Monoclinic HfZr3S6 from first principles

The starting structure is a calculated one, made by putting other elements into a structure from the Materials Project or the Crystallography Open Database and relaxing it with the learned potential PET-OMat.

Method
r2SCAN: meta-GGA DFT (our DFT code), gave the structure
HSE06: hybrid DFT (our DFT code), at the r2SCAN geometry

Computing times, on virtual CPUs of a shared AMD EPYC server
Method | k-points | One run
r2SCAN (our DFT code) | 6×6×5 | 70 s on 1 CPU
r2SCAN (VASP) | 6×6×5 | not given
r2SCAN+SOC (our DFT code) | 6×6×5 | 91 s on 2 CPUs
HSE06 (our DFT code) | 6×6×5 | 48 s on 6 CPUs
One run is the wall time to compute the 10-atom cell from scratch, at fixed geometry with those k-points, plus any analysis of its bands, orbitals and charges, which differs between methods.

The formation energy's elemental references include the S8 molecule. HSE06 tends to make a metal's bands too wide and its moments too large, so a GGA is often nearer to measurement. The density of states is a broadened average over interpolated bands, and can be 20% or more from the value at the Fermi level itself.

Structure
The crystal is monoclinic (C2/m). Its primitive cell in JSON:
{"lattice_angstrom": [[3.1312, -5.4172, 0.0051], [3.1312, 5.4172, 0.0051], [-2.0787, 0.0, 5.9834]], "species": ["S", "S", "S", "S", "S", "S", "Zr", "Zr", "Zr", "Hf"], "fractional": [[0.2469, 0.2469, 0.7481], [0.7531, 0.7531, 0.2519], [0.0798, 0.4137, 0.2363], [0.9202, 0.5863, 0.7637], [0.5863, 0.9202, 0.7637], [0.4137, 0.0798, 0.2363], [0.5, 0.5, 0.5], [0.8229, 0.1771, 0.5], [0.1771, 0.8229, 0.5], [0.0, 0.0, 0.0]]}

Properties
Property | Method and value
Formation energy (eV/atom) | r2SCAN gives −1.868
Volume per atom (Å³) | r2SCAN gives 20.31
Density of states at E_F (states/eV per atom) | r2SCAN gives 0.46, HSE06 gives 0.39

It has no band gap in r2SCAN, and the states at the Fermi level are mainly Zr d. It has none in HSE06 either.

Stability
At 0 K, PBEsol in our DFT code finds no imaginary vibration at the zone centre, though the machine-learned potential SevenNet-l3i5 finds it unstable, with imaginary vibration at the zone centre (down to 38i cm⁻¹).